Fe4Ir4Mn4AlGa3 (P-43m)

This crystal was built from FeIrNiGa (F-43m) by replacing Ni by Mn, then replacing 25% of the Ga by Al in an ordered pattern.

How was it computed?
PBEsol: plane-wave DFT (VASP), gave the structure
HSE06: hybrid DFT (our DFT code), relaxed for itself

Computing times, on virtual CPUs of a shared AMD EPYC server
Method | k-points | One run
PBEsol (VASP) | 5×5×5 | not given
r2SCAN (our DFT code) | 5×5×5 | 85 s on 1 CPU
HSE06 (our DFT code) | 5×5×5 | 76 s on 16 CPUs
PBEsol+DMFT (w2dynamics) | 6×6×6 | not given
One run is the wall time to compute the 16-atom cell from scratch, at fixed geometry with those k-points, plus any analysis of its bands, orbitals and charges, which differs between methods. DMFT's k-points and times are for primitive cells, which can have fewer atoms, and one run covers its bands and all the iterations of its loop.

The formation energy's elemental references include antiferromagnetic fcc Mn. The orbital moments come from the runs for the magnetic anisotropy, which add spin-orbit coupling to each method's collinear density on a finer k-mesh than the one listed (in the first method, 8×8×8), with the spins along a cube axis. The element is Mn. Such a moment is a mean over its atoms, is positive along an atom's spin, and counts only what lies near the atom, in a way that differs between programs. In tests, PBEsol's were about right for Ni, but 25 to 40% below the measured ones for Fe and Co. HSE06 tends to make a metal's bands too wide and its moments too large, so a GGA is often nearer to measurement. The spins were started parallel, and another order may lie lower.

Where are the atoms?
The crystal is cubic (P-43m). Its primitive cell in POSCAR format:
Fe4Ir4Mn4AlGa3
1.0
0 5.9057 0
0 0 5.9057
5.9057 0 0
Fe Mn Al Ga Ir
4 4 1 3 4
Direct
0 0 0
0 0.5 0.5
0.5 0 0.5
0.5 0.5 0
0.7508 0.7508 0.7508
0.7508 0.2492 0.2492
0.2492 0.7508 0.2492
0.2492 0.2492 0.7508
0.5 0.5 0.5
0.5 0 0
0 0.5 0
0 0 0.5
0.2514 0.2514 0.2514
0.2514 0.7486 0.7486
0.7486 0.2514 0.7486
0.7486 0.7486 0.2514

What does the calculation predict?
Method | Formation energy (eV/atom) | Spin moment per atom (μB) | Volume per atom (Å³) | Orbital moment of the most magnetic element (μB)
PBEsol | −0.186 | 1.47 | 12.87 | 0.050
HSE06 | n/a | 1.95 | n/a | n/a

It has no band gap in PBEsol, and the states at the Fermi level are mainly Mn d, Fe d and Ir d. It has none in HSE06 either. LDA in our DFT code disagrees on the spin moment per atom, giving 0.69 μB. r2SCAN in our DFT code disagrees on the formation energy, giving −0.346 eV/atom. Dynamical mean-field theory (PBEsol+DMFT in w2dynamics; U = 6.6 eV and J = 0.82 eV on Fe d; U = 6 eV and J = 0.76 eV on Mn d) describes the paramagnet at 600 K. Such results depend on U and J. The paramagnet is a bad metal, in which d electrons of Fe and Mn scatter too strongly to form quasiparticles, so it has no mass enhancement. It has unscreened d moments of up to 2.8 μB.

What is known of its stability?
At 0 K, PBEsol in our DFT code finds no imaginary vibration at the zone centre, though r2SCAN in our DFT code finds almost no stiffness against one strain.